ZrNb4CrN6 (P3m1)

ZrNb4CrN6 was derived from TiNb4VN6 (P3m1; itself made from NbN by substitution) by replacing Ti by Ru, then replacing Ru by Zr, then replacing V by Cr.

Structure relaxed by PBEsol in the program VASP. Relaxed separately: the machine-learned potential PET-OMat-S.

Computing times, on virtual CPUs of a shared server
Method | k-points | One run
PBEsol (VASP) | 13×13×2 | 3.4 min on 6 CPUs
PET-OMat-S | n/a | under 1 s on 1 CPU
One run is the wall time to compute the 12-atom cell from scratch, at fixed geometry with those k-points, plus any analysis of its bands, orbitals and charges, which differs between methods.

A machine-learned potential finds that this structure, once disturbed, distorts and gains at least 29 meV per atom. The density of states is a broadened average over interpolated bands, and can be 20% or more from the value at the Fermi level itself. The spins were started parallel, and another order may lie lower.

The crystal is trigonal (P3m1). Its primitive cell in POSCAR format:
ZrNb4CrN6
1.0
3.0958 0 0
-1.5479 2.681 0
0 0 14.9536
N Zr Cr Nb
6 1 1 4
Direct
0 0 0.008
0.3333 0.6667 0.1754
0.6667 0.3333 0.318
0 0 0.4879
0.3333 0.6667 0.6692
0.6667 0.3333 0.8403
0.6667 0.3333 0.5784
0 0 0.2493
0.6667 0.3333 0.0903
0.3333 0.6667 0.4048
0 0 0.7538
0.3333 0.6667 0.9247

Formation energy (eV/atom): PBEsol gives −1.222, PET-OMat-S gives −0.987
Spin moment per atom (μB): PBEsol gives 0.16
Volume per atom (Å³): PBEsol gives 10.34, PET-OMat-S gives 10.83
Bulk modulus (GPa): PET-OMat-S gives 261
Density of states within 0.4 eV of E_F (states/eV per atom): PBEsol gives 0.43

It has no band gap in PBEsol.

At 0 K, PET-OMat-S finds it unstable, with imaginary vibration in a supercell of 48 atoms (down to 199i cm⁻¹).